Relaxed structures: HgZnS2

In HgZnS2, every S atom was replaced by Se or Te. Each began in the structure of HgZnS2, and the atoms and the lattice relaxed within its symmetry.

HgZnS2 (P63mc), relaxed in r2SCAN+SOC (our DFT code):
{"group": "P6_3mc", "cell": {"a": 3.969, "c": 13.181}, "sites": [["Hg", "2b", "1/3", "2/3", 0.7446], ["S", "2a", 0, 0, 0.3255], ["S", "2b", "1/3", "2/3", 0.5538], ["Zn", "2a", 0, 0, 0.0011]]}

HgZnS2 (P63mc), relaxed in LDA (CP2K):
{"group": "P6_3mc", "cell": {"a": 3.911, "c": 13.007}, "sites": [["Hg", "2b", "1/3", "2/3", 0.7444], ["S", "2a", 0, 0, 0.3259], ["S", "2b", "1/3", "2/3", 0.5532], ["Zn", "2a", 0, 0, 0.0015]]}

HgZnSe2 (P63mc), relaxed in r2SCAN+SOC (our DFT code):
{"group": "P6_3mc", "cell": {"a": 4.164, "c": 13.758}, "sites": [["Hg", "2b", "1/3", "2/3", 0.7456], ["Se", "2a", 0, 0, 0.324], ["Se", "2b", "1/3", "2/3", 0.554], ["Zn", "2a", 0, 0, 0.0014]]}

HgZnSe2 (P63mc), relaxed in LDA (CP2K):
{"group": "P6_3mc", "cell": {"a": 4.109, "c": 13.587}, "sites": [["Hg", "2b", "1/3", "2/3", 0.7454], ["Se", "2a", 0, 0, 0.3242], ["Se", "2b", "1/3", "2/3", 0.5536], ["Zn", "2a", 0, 0, 0.0018]]}

HgZnTe2 (P63mc), relaxed in r2SCAN (our DFT code):
{"group": "P6_3mc", "cell": {"a": 4.475, "c": 14.716}, "sites": [["Hg", "2b", "1/3", "2/3", 0.7469], ["Te", "2a", 0, 0, 0.3217], ["Te", "2b", "1/3", "2/3", 0.5552], ["Zn", "2a", 0, 0, 0.0012]]}

HgZnTe2 (P63mc), relaxed in r2SCAN+SOC (our DFT code):
{"group": "P6_3mc", "cell": {"a": 4.469, "c": 14.681}, "sites": [["Hg", "2b", "1/3", "2/3", 0.7471], ["Te", "2a", 0, 0, 0.3212], ["Te", "2b", "1/3", "2/3", 0.5555], ["Zn", "2a", 0, 0, 0.0012]]}

HgZnSe2 (P63mc), held on the lattice of HgZnS2, relaxed in r2SCAN (our DFT code):
{"group": "P6_3mc", "cell": {"a": 3.973, "c": 13.223}, "sites": [["Hg", "2b", "1/3", "2/3", 0.7426], ["Se", "2a", 0, 0, 0.3266], ["Se", "2b", "1/3", "2/3", 0.5523], ["Zn", "2a", 0, 0, 0.0035]]}

HgZnSe2 (P63mc), held on the lattice of HgZnS2, relaxed in PBEsol (our DFT code):
{"group": "P6_3mc", "cell": {"a": 3.949, "c": 13.094}, "sites": [["Hg", "2b", "1/3", "2/3", 0.7429], ["Se", "2a", 0, 0, 0.3263], ["Se", "2b", "1/3", "2/3", 0.5519], ["Zn", "2a", 0, 0, 0.004]]}

HgZnSe2 (P63mc), held on the lattice of HgZnS2, relaxed in r2SCAN+SOC (our DFT code):
{"group": "P6_3mc", "cell": {"a": 3.969, "c": 13.181}, "sites": [["Hg", "2b", "1/3", "2/3", 0.7429], ["Se", "2a", 0, 0, 0.3261], ["Se", "2b", "1/3", "2/3", 0.5525], ["Zn", "2a", 0, 0, 0.0035]]}
